Relaxed structures: EuI2

In EuI2, every Eu atom was replaced by Ca, Yb or Pb. Each began in the structure of EuI2, and the atoms and the lattice relaxed within its symmetry.

EuI2 (Pnma), spin-polarized, relaxed in PBEsol:
{"group": "Pnma", "cell": {"a": 12.057, "b": 4.745, "c": 8.227}, "sites": [["Eu", "4c", 0.1734, 0.25, 0.1279], ["I", "4c", 0.1057, 0.75, 0.8712], ["I", "4c", 0.1189, 0.75, 0.3798]]}

EuI2 (Pnma), spin-polarized, relaxed in r2SCAN:
{"group": "Pnma", "cell": {"a": 12.352, "b": 4.892, "c": 8.407}, "sites": [["Eu", "4c", 0.1714, 0.25, 0.1284], ["I", "4c", 0.1066, 0.75, 0.8728], ["I", "4c", 0.1224, 0.75, 0.3785]]}

EuI2 (Pnma), spin-polarized, relaxed in HSE06:
{"group": "Pnma", "cell": {"a": 12.405, "b": 4.98, "c": 8.43}, "sites": [["Eu", "4c", 0.1702, 0.25, 0.1285], ["I", "4c", 0.1072, 0.75, 0.8748], ["I", "4c", 0.1251, 0.75, 0.3764]]}

CaI2 (Pnma), relaxed in r2SCAN:
{"group": "Pnma", "cell": {"a": 15.404, "b": 4.565, "c": 7.229}, "sites": [["Ca", "4c", 0.128, 0.25, 0.9981], ["I", "4c", 0.043, 0.75, 0.7605], ["I", "4c", 0.2048, 0.75, 0.2466]]}

YbI2 (Pnma), relaxed in PBEsol (doubtful):
{"group": "Pnma", "cell": {"a": 11.899, "b": 4.523, "c": 8.027}, "sites": [["I", "4c", 0.1048, 0.75, 0.8692], ["I", "4c", 0.1216, 0.75, 0.3799], ["Yb", "4c", 0.1729, 0.25, 0.1254]]}

YbI2 (Pnma), relaxed in r2SCAN:
{"group": "Pnma", "cell": {"a": 12.226, "b": 4.63, "c": 8.162}, "sites": [["I", "4c", 0.1046, 0.75, 0.8689], ["I", "4c", 0.1263, 0.75, 0.3775], ["Yb", "4c", 0.1702, 0.25, 0.1234]]}

YbI2 (Pnma), relaxed in HSE06:
{"group": "Pnma", "cell": {"a": 12.305, "b": 4.745, "c": 8.22}, "sites": [["I", "4c", 0.1049, 0.75, 0.8703], ["I", "4c", 0.1283, 0.75, 0.3753], ["Yb", "4c", 0.1689, 0.25, 0.1234]]}

PbI2 (Pnma), relaxed in PBEsol:
{"group": "Pnma", "cell": {"a": 15.558, "b": 4.573, "c": 7.313}, "sites": [["I", "4c", 0.0442, 0.75, 0.7546], ["I", "4c", 0.1952, 0.75, 0.2777], ["Pb", "4c", 0.1276, 0.25, 0.0081]]}

PbI2 (Pnma), relaxed in r2SCAN:
{"group": "Pnma", "cell": {"a": 15.84, "b": 4.663, "c": 7.438}, "sites": [["I", "4c", 0.043, 0.75, 0.7572], ["I", "4c", 0.1989, 0.75, 0.2656], ["Pb", "4c", 0.1273, 0.25, 0.0062]]}

PbI2 (Pnma), relaxed in HSE06:
{"group": "Pnma", "cell": {"a": 15.687, "b": 4.69, "c": 7.694}, "sites": [["I", "4c", 0.0466, 0.75, 0.7746], ["I", "4c", 0.1967, 0.75, 0.2707], ["Pb", "4c", 0.1296, 0.25, 0.0159]]}

YbI2 (Pnma), held on the lattice of EuI2, relaxed in PBEsol (doubtful):
{"group": "Pnma", "cell": {"a": 12.057, "b": 4.745, "c": 8.227}, "sites": [["I", "4c", 0.1035, 0.75, 0.8701], ["I", "4c", 0.1315, 0.75, 0.3677], ["Yb", "4c", 0.1678, 0.25, 0.1185]]}

YbI2 (Pnma), held on the lattice of EuI2, relaxed in r2SCAN:
{"group": "Pnma", "cell": {"a": 12.355, "b": 4.892, "c": 8.406}, "sites": [["I", "4c", 0.1009, 0.75, 0.8684], ["I", "4c", 0.1391, 0.75, 0.3601], ["Yb", "4c", 0.1629, 0.25, 0.1117]]}

YbI2 (Pnma), held on the lattice of EuI2, relaxed in HSE06:
{"group": "Pnma", "cell": {"a": 12.406, "b": 4.981, "c": 8.43}, "sites": [["I", "4c", 0.1017, 0.75, 0.8701], ["I", "4c", 0.1401, 0.75, 0.3586], ["Yb", "4c", 0.1632, 0.25, 0.1124]]}
